Computed properties of Lu3As2Se (P-3m1)

Lu3As2Se was built from Sc3As2S (P-3m1) by replacing S by Se, then replacing Sc by Lu.

We optimised the atoms and lattice with plane-wave r2SCAN in VASP, keeping the symmetry. For comparison we relaxed it with PBEsol (GPAW) and the machine-learned potential SevenNet-l3i5.

Computing times, on virtual CPUs of a shared Intel Xeon server
Method | k-points | One run
r2SCAN (VASP) | 11×11×4 | not given
r2SCAN (GPAW) | 11×11×4 | 2.5 min on 8 CPUs
PBEsol (GPAW) | 11×11×4 | 3.4 min on 2 CPUs
SCAN (GPAW) | 11×11×4 | 4 min on 8 CPUs
MS-B86bl (VASP) | 11×11×4 | not given
HSE06 (VASP) | 10×10×4 | not given
HSE03 (VASP) | 10×10×4 | not given
SevenNet-l3i5 | n/a | under 1 s on 1 CPU
One run is the wall time to compute the 6-atom cell from scratch, at fixed geometry with those k-points, plus any analysis of its bands, orbitals and charges, which differs between methods. HSE06 (VASP) takes its exact exchange from every second k-point along each axis. HSE03 (VASP) takes its exact exchange from every second k-point along each axis.

The density of states is a broadened average over interpolated bands, and can be 20% or more from the value at the Fermi level itself.

Trigonal, P-3m1 (No. 164), with a = 4.010 Å, c = 9.818 Å
Se 1b (0, 0, 1/2)
Lu 1a (0, 0, 0), 2d (1/3, 2/3, 0.321)
As 2d (2/3, 1/3, 0.167)

Property | Method and value
Formation energy (eV/atom) | r2SCAN gives −1.800, PBEsol gives −1.573, SevenNet-l3i5 gives −1.578
Volume per atom (Å³) | r2SCAN gives 22.79, PBEsol gives 22.00, SevenNet-l3i5 gives 23.18
Bulk modulus (GPa) | SevenNet-l3i5 gives 77
Density of states at E_F (states/eV per atom) | r2SCAN gives 0.23, PBEsol gives 0.23

It has no band gap in r2SCAN, and the states at the Fermi level are mainly Lu d. It has none in HSE06 or HSE03 either.

At 0 K, SevenNet-l3i5 finds no imaginary vibration in a supercell of 24 atoms.